Relaxed structures: GeSi2P4

Biaxial strain was applied to GeSi2P4 in the (100) plane. Positive strain is tensile. Indices refer to the conventional cell of the ordered crystal (P21/m). On the hexagonal axes of the simpler crystal in which Si and Ge aren't told apart, (100) is of the type {10-10}. The atoms and the rest of the lattice relaxed, so that the only stress is the imposed one.

GeSi2P4 (P21/m), -2.4% biaxial strain in the (100) plane, relaxed in PBEsol (GPAW):
{"group": "P2_1/m", "cell": {"a": 9.589, "b": 3.626, "c": 9.845, "beta": 118.12}, "sites": [["Ge", "2e", 0.2085, 0.75, 0.8326], ["P", "2e", 0.0421, 0.25, 0.39], ["P", "2e", 0.3302, 0.75, 0.6736], ["P", "2e", 0.3587, 0.25, 0.9788], ["P", "2e", 0.3917, 0.75, 0.3565], ["Si", "2e", 0.1922, 0.75, 0.4157], ["Si", "2e", 0.4066, 0.25, 0.227]]}

GeSi2P4 (P21/m), -1.2% biaxial strain in the (100) plane, relaxed in PBEsol (GPAW):
{"group": "P2_1/m", "cell": {"a": 9.707, "b": 3.671, "c": 9.708, "beta": 118.65}, "sites": [["Ge", "2e", 0.1695, 0.75, 0.7836], ["P", "2e", 0.0233, 0.25, 0.6361], ["P", "2e", 0.3348, 0.75, 0.6703], ["P", "2e", 0.3503, 0.25, 0.3833], ["P", "2e", 0.3857, 0.75, 0.0385], ["Si", "2e", 0.2285, 0.75, 0.4089], ["Si", "2e", 0.4039, 0.25, 0.1829]]}

GeSi2P4 (P21/m), +1.2% biaxial strain in the (100) plane, relaxed in PBEsol (GPAW):
{"group": "P2_1/m", "cell": {"a": 9.575, "b": 3.76, "c": 9.777, "beta": 118.17}, "sites": [["Ge", "2e", 0.3954, 0.75, 0.2234], ["P", "2e", 0.0313, 0.75, 0.3766], ["P", "2e", 0.3274, 0.25, 0.6693], ["P", "2e", 0.344, 0.75, 0.9617], ["P", "2e", 0.3924, 0.25, 0.3673], ["Si", "2e", 0.1794, 0.25, 0.4107], ["Si", "2e", 0.2166, 0.25, 0.8251]]}

GeSi2P4 (P21/m), +2.4% biaxial strain in the (100) plane, relaxed in PBEsol (GPAW):
{"group": "P2_1/m", "cell": {"a": 9.522, "b": 3.804, "c": 9.724, "beta": 116.97}, "sites": [["Ge", "2e", 0.3987, 0.75, 0.226], ["P", "2e", 0.0308, 0.75, 0.3744], ["P", "2e", 0.3244, 0.25, 0.6689], ["P", "2e", 0.3419, 0.75, 0.9615], ["P", "2e", 0.3942, 0.25, 0.3686], ["Si", "2e", 0.1789, 0.25, 0.4117], ["Si", "2e", 0.2145, 0.25, 0.8281]]}

GeSi2P4 (P21/m), +2.4% biaxial strain in the (100) plane, other dimensions held, relaxed in PBEsol (GPAW):
{"group": "P2_1/m", "cell": {"a": 9.69, "b": 3.804, "c": 9.9, "beta": 118.2}, "sites": [["Ge", "2e", 0.3968, 0.75, 0.2238], ["P", "2e", 0.0314, 0.75, 0.3765], ["P", "2e", 0.3272, 0.25, 0.6682], ["P", "2e", 0.3422, 0.75, 0.9607], ["P", "2e", 0.3895, 0.25, 0.3647], ["Si", "2e", 0.1791, 0.25, 0.4108], ["Si", "2e", 0.2172, 0.25, 0.8232]]}
